Relaxed structures: Sc2CoAl3

The amount of Ni in Sc2CoAl3 was varied, by putting it in place of one Co atom in cells of 36 and 24 atoms. In each cell the atoms and the lattice relaxed.

Sc2CoAl3 (P63/mmc), relaxed in vdW-DF3-opt2 (Quantum ESPRESSO):
{"group": "P6_3/mmc", "cell": {"a": 5.253, "c": 8.185}, "sites": [["Al", "6h", 0.1644, 0.3288, 0.75], ["Co", "2a", 0, 0, 0], ["Sc", "4f", "1/3", "2/3", 0.0555]]}

Sc2CoAl3 (P63/mmc), relaxed in HSE06 (our DFT code):
{"group": "P6_3/mmc", "cell": {"a": 5.27, "c": 8.203}, "sites": [["Al", "6h", 0.1637, 0.3275, 0.75], ["Co", "2a", 0, 0, 0], ["Sc", "4f", "1/3", "2/3", 0.0539]]}

Sc2CoAl3 (P63/mmc), relaxed in HSE12s (our DFT code):
{"group": "P6_3/mmc", "cell": {"a": 5.275, "c": 8.201}, "sites": [["Al", "6h", 0.1643, 0.3285, 0.75], ["Co", "2a", 0, 0, 0], ["Sc", "4f", "1/3", "2/3", 0.0545]]}

Ni substituting for Co in Sc2CoAl3 (P63/mmc), 16.7% Ni, relaxed in r2SCAN (our DFT code):
{"group": "R-3", "cell": {"a": 9.121, "c": 24.699}, "sites": [["Al", "18f", 0.0001, 0.8354, 0.9162], ["Al", "18f", 0.0003, 0.8359, 0.5833], ["Al", "18f", 0.0003, 0.1643, 0.7501], ["Co", "3b", 0, 0, 0.5], ["Co", "6c", 0, 0, 0.1667], ["Co", "6c", 0, 0, 0.3333], ["Ni", "3a", 0, 0, 0], ["Sc", "18f", 0.0002, 0.6647, 0.0184], ["Sc", "18f", 0.0004, 0.6659, 0.8143]]}

Ni substituting for Co in Sc2CoAl3 (P63/mmc), 16.7% Ni, relaxed in PBEsol (our DFT code):
{"group": "R-3", "cell": {"a": 9.092, "c": 24.509}, "sites": [["Al", "18f", 0.0001, 0.1648, 0.9162], ["Al", "18f", 0.0002, 0.1645, 0.5833], ["Al", "18f", 0.0003, 0.8359, 0.7501], ["Co", "3b", 0, 0, 0.5], ["Co", "6c", 0, 0, 0.1667], ["Co", "6c", 0, 0, 0.3333], ["Ni", "3a", 0, 0, 0], ["Sc", "18f", 0.0002, 0.3354, 0.0184], ["Sc", "18f", 0.0005, 0.3346, 0.8143]]}

Ni substituting for Co in Sc2CoAl3 (P63/mmc), 16.7% Ni, relaxed in vdW-DF3-opt2 (Quantum ESPRESSO):
{"group": "R-3", "cell": {"a": 9.105, "c": 24.565}, "sites": [["Al", "18f", 0.0001, 0.835, 0.9162], ["Al", "18f", 0.0002, 0.8354, 0.5833], ["Al", "18f", 0.0003, 0.1647, 0.7501], ["Co", "3b", 0, 0, 0.5], ["Co", "6c", 0, 0, 0.1667], ["Co", "6c", 0, 0, 0.3333], ["Ni", "3a", 0, 0, 0], ["Sc", "18f", 0.0003, 0.6648, 0.0185], ["Sc", "18f", 0.0006, 0.6658, 0.8142]]}

Ni substituting for Co in Sc2CoAl3 (P63/mmc), 16.7% Ni, relaxed in HSE06 (our DFT code):
{"group": "R-3", "cell": {"a": 9.136, "c": 24.612}, "sites": [["Al", "18f", 0.0001, 0.1644, 0.9162], ["Al", "18f", 0.0004, 0.1643, 0.5833], ["Al", "18f", 0.0005, 0.8363, 0.7501], ["Co", "3b", 0, 0, 0.5], ["Co", "6c", 0, 0, 0.1667], ["Co", "6c", 0, 0, 0.3333], ["Ni", "3a", 0, 0, 0], ["Sc", "18f", 0.0002, 0.3361, 0.0178], ["Sc", "18f", 0.0005, 0.3347, 0.8147]]}

Ni substituting for Co in Sc2CoAl3 (P63/mmc), 16.7% Ni, relaxed in HSE12s (our DFT code):
{"group": "R-3", "cell": {"a": 9.142, "c": 24.613}, "sites": [["Al", "18f", 0.0001, 0.8356, 0.0835], ["Al", "18f", 0.0008, 0.8358, 0.7501], ["Al", "18f", 0.0008, 0.165, 0.5832], ["Co", "3b", 0, 0, 0.5], ["Co", "6c", 0, 0, 0.1667], ["Co", "6c", 0, 0, 0.3333], ["Ni", "3a", 0, 0, 0], ["Sc", "18f", 0, 0.3366, 0.0181], ["Sc", "18f", 0.0003, 0.334, 0.8145]]}

Ni substituting for Co in Sc2CoAl3 (P63/mmc), 25% Ni, relaxed in r2SCAN (our DFT code):
{"group": "P-3m1", "cell": {"a": 5.268, "c": 16.465}, "sites": [["Al", "6i", 0.164, 0.3281, 0.3749], ["Al", "6i", 0.165, 0.33, 0.8743], ["Co", "1b", 0, 0, 0.5], ["Co", "2c", 0, 0, 0.2496], ["Ni", "1a", 0, 0, 0], ["Sc", "2d", "1/3", "2/3", 0.0277], ["Sc", "2d", "1/3", "2/3", 0.2218], ["Sc", "2d", "1/3", "2/3", 0.5276], ["Sc", "2d", "1/3", "2/3", 0.7206]]}

Ni substituting for Co in Sc2CoAl3 (P63/mmc), 25% Ni, relaxed in PBEsol (our DFT code):
{"group": "P-3m1", "cell": {"a": 5.252, "c": 16.337}, "sites": [["Al", "6i", 0.1642, 0.3283, 0.3749], ["Al", "6i", 0.1651, 0.3303, 0.8743], ["Co", "1b", 0, 0, 0.5], ["Co", "2c", 0, 0, 0.2497], ["Ni", "1a", 0, 0, 0], ["Sc", "2d", "1/3", "2/3", 0.0277], ["Sc", "2d", "1/3", "2/3", 0.2218], ["Sc", "2d", "1/3", "2/3", 0.5274], ["Sc", "2d", "1/3", "2/3", 0.7206]]}

Ni substituting for Co in Sc2CoAl3 (P63/mmc), 25% Ni, relaxed in vdW-DF3-opt2 (Quantum ESPRESSO):
{"group": "P-3m1", "cell": {"a": 5.26, "c": 16.375}, "sites": [["Al", "6i", 0.1645, 0.3289, 0.3749], ["Al", "6i", 0.1654, 0.3309, 0.8742], ["Co", "1b", 0, 0, 0.5], ["Co", "2c", 0, 0, 0.2497], ["Ni", "1a", 0, 0, 0], ["Sc", "2d", "1/3", "2/3", 0.0279], ["Sc", "2d", "1/3", "2/3", 0.2217], ["Sc", "2d", "1/3", "2/3", 0.5275], ["Sc", "2d", "1/3", "2/3", 0.7204]]}

Ni substituting for Co in Sc2CoAl3 (P63/mmc), 25% Ni, relaxed in HSE06 (our DFT code):
{"group": "P-3m1", "cell": {"a": 5.277, "c": 16.411}, "sites": [["Al", "6i", 0.1638, 0.3276, 0.3749], ["Al", "6i", 0.1648, 0.3297, 0.8741], ["Co", "1b", 0, 0, 0.5], ["Co", "2c", 0, 0, 0.2496], ["Ni", "1a", 0, 0, 0], ["Sc", "2d", "1/3", "2/3", 0.0267], ["Sc", "2d", "1/3", "2/3", 0.2226], ["Sc", "2d", "1/3", "2/3", 0.5269], ["Sc", "2d", "1/3", "2/3", 0.7207]]}

Ni substituting for Co in Sc2CoAl3 (P63/mmc), 25% Ni, relaxed in HSE12s (our DFT code):
{"group": "P-3m1", "cell": {"a": 5.28, "c": 16.412}, "sites": [["Al", "6i", 0.1644, 0.3288, 0.3749], ["Al", "6i", 0.165, 0.3301, 0.8745], ["Co", "1b", 0, 0, 0.5], ["Co", "2c", 0, 0, 0.2497], ["Ni", "1a", 0, 0, 0], ["Sc", "2d", "1/3", "2/3", 0.0272], ["Sc", "2d", "1/3", "2/3", 0.2222], ["Sc", "2d", "1/3", "2/3", 0.5272], ["Sc", "2d", "1/3", "2/3", 0.7206]]}
